Relaxed structures: Mg2CdHgTe4

One point defect at a time was put into Mg2CdHgTe4: Mg vacancy; Li interstitial. The perfect cell has 32 atoms. Its lattice was held, and the atoms relaxed.

A neutral Mg vacancy in Mg2CdHgTe4 (Amm2), 32-atom cell, spin-polarized, relaxed in r2SCAN:
31
Lattice="-9.2442 0 0 4.6221 -9.239 0 0 0 12.9477" pbc="T T T"
Te -4.618 -6.921 1.638
Te -0.004 -6.921 1.638
Te -4.622 -2.307 1.631
Te 0 -2.307 1.631
Mg -2.311 -6.935 3.239
Mg 2.311 -6.92 3.221
Mg -6.933 -2.357 3.245
Mg -2.311 -2.31 3.245
Te 2.311 -9.221 4.844
Te -2.311 -4.626 4.833
Te -6.933 -0.021 4.827
Te 2.311 -4.651 4.86
Cd -4.611 -4.682 6.534
Cd -0.011 -4.682 6.534
Hg -4.618 -9.117 6.56
Hg -0.004 -9.117 6.56
Te -4.615 -2.311 8.118
Te -0.007 -2.311 8.118
Te -4.511 -6.912 8.274
Te -0.111 -6.912 8.274
Mg 2.311 -6.947 9.7
Mg -2.311 -2.355 9.726
Mg -6.933 -2.267 9.699
Te -2.311 -4.826 11.111
Te -2.311 -9.137 11.203
Te -6.933 -4.6 11.297
Te -2.311 -0.027 11.305
Hg -4.505 -4.61 12.848
Hg -0.117 -4.61 12.848
Cd -4.566 -9.219 12.893
Cd -0.056 -9.219 12.893

A neutral Mg vacancy in Mg2CdHgTe4 (Amm2), 32-atom cell, spin-polarized, relaxed in PBEsol (doubtful):
31
Lattice="-9.1815 0 0 4.5908 -9.1729 0 0 0 12.8524" pbc="T T T"
Te -4.582 -6.876 1.599
Te -0.009 -6.876 1.599
Te -4.591 -2.292 1.582
Te 0.001 -2.292 1.582
Mg -2.295 -6.886 3.222
Mg 2.295 -6.874 3.193
Mg -6.886 -2.351 3.214
Mg -2.295 -2.279 3.214
Te -2.295 -4.582 4.819
Te -6.886 -0.031 4.818
Te 2.295 -9.148 4.85
Te 2.295 -4.626 4.856
Hg -4.584 -9.038 6.54
Hg -0.007 -9.038 6.54
Cd -4.579 -4.66 6.508
Cd -0.012 -4.66 6.508
Te -4.586 -2.292 8.062
Te -0.005 -2.292 8.062
Te -4.395 -6.855 8.247
Te -0.195 -6.855 8.247
Mg 2.295 -6.905 9.583
Mg -2.295 -2.373 9.691
Mg -6.886 -2.209 9.678
Te -2.295 -4.898 10.981
Te -2.295 -8.952 11.064
Te -6.886 -4.581 11.213
Te -2.295 -0.026 11.231
Hg -4.453 -4.579 12.733
Hg -0.138 -4.579 12.733
Cd -4.499 -9.159 12.767
Cd -0.091 -9.159 12.767

A neutral Li interstitial in Mg2CdHgTe4 (Amm2), 32-atom cell, relaxed in r2SCAN:
33
Lattice="-9.2442 0 0 4.6221 -9.239 0 0 0 12.9477" pbc="T T T"
Cd -4.603 -0.007 0.034
Cd -0.019 -0.007 0.034
Te -4.653 -6.918 1.639
Te 0.03 -6.918 1.639
Te -4.622 -2.311 1.681
Te 0 -2.311 1.681
Mg -2.311 -6.912 3.097
Mg 2.311 -6.912 3.224
Mg -6.933 -2.322 3.217
Mg -2.311 -2.345 3.223
Te -2.311 -9.197 4.719
Te -2.311 -0.009 4.72
Te -6.933 -4.611 4.831
Te -2.311 -4.679 4.861
Hg -4.572 -0.069 6.412
Hg -0.05 -0.069 6.412
Li -2.311 -7.07 6.484
Cd -4.672 -4.568 6.525
Cd 0.049 -4.568 6.525
Te -4.579 -6.912 8.159
Te -0.043 -6.912 8.159
Te -4.624 -2.308 8.177
Te 0.002 -2.308 8.177
Mg 2.311 -6.937 9.719
Mg -6.933 -2.276 9.728
Mg -2.311 -2.296 9.725
Mg -2.311 -6.905 9.854
Te -6.933 -4.613 11.217
Te 2.311 -9.229 11.296
Te -2.311 -4.57 11.299
Te -6.933 -0.006 11.349
Hg -4.654 -4.602 12.912
Hg 0.032 -4.602 12.912

A neutral Li interstitial in Mg2CdHgTe4 (Amm2), 32-atom cell, relaxed in PBEsol:
33
Lattice="-9.1815 0 0 4.5908 -9.1729 0 0 0 12.8524" pbc="T T T"
Cd -4.574 -0.01 0.029
Cd -0.016 -0.01 0.029
Te -4.624 -6.871 1.61
Te 0.033 -6.871 1.61
Te -4.588 -2.294 1.658
Te -0.003 -2.294 1.658
Mg -2.295 -6.87 3.07
Mg 2.295 -6.875 3.204
Mg -6.886 -2.326 3.193
Mg -2.295 -2.32 3.206
Te -2.295 -9.143 4.699
Te -2.295 -0.01 4.727
Te -2.295 -4.648 4.825
Te 2.295 -4.592 4.809
Li -2.295 -7.003 6.434
Hg -4.559 -0.032 6.382
Hg -0.032 -0.032 6.382
Cd -4.63 -4.54 6.465
Cd 0.039 -4.54 6.465
Te -4.554 -6.859 8.094
Te -0.037 -6.859 8.094
Te -4.593 -2.283 8.084
Te 0.003 -2.283 8.084
Mg -6.886 -2.266 9.643
Mg -2.295 -2.281 9.636
Mg 2.295 -6.892 9.668
Mg -2.295 -6.865 9.786
Te -6.886 -4.576 11.155
Te -2.295 -4.537 11.223
Te -2.295 -0.003 11.227
Te -6.886 -0.019 11.276
Hg -4.616 -4.566 12.82
Hg 0.025 -4.566 12.82
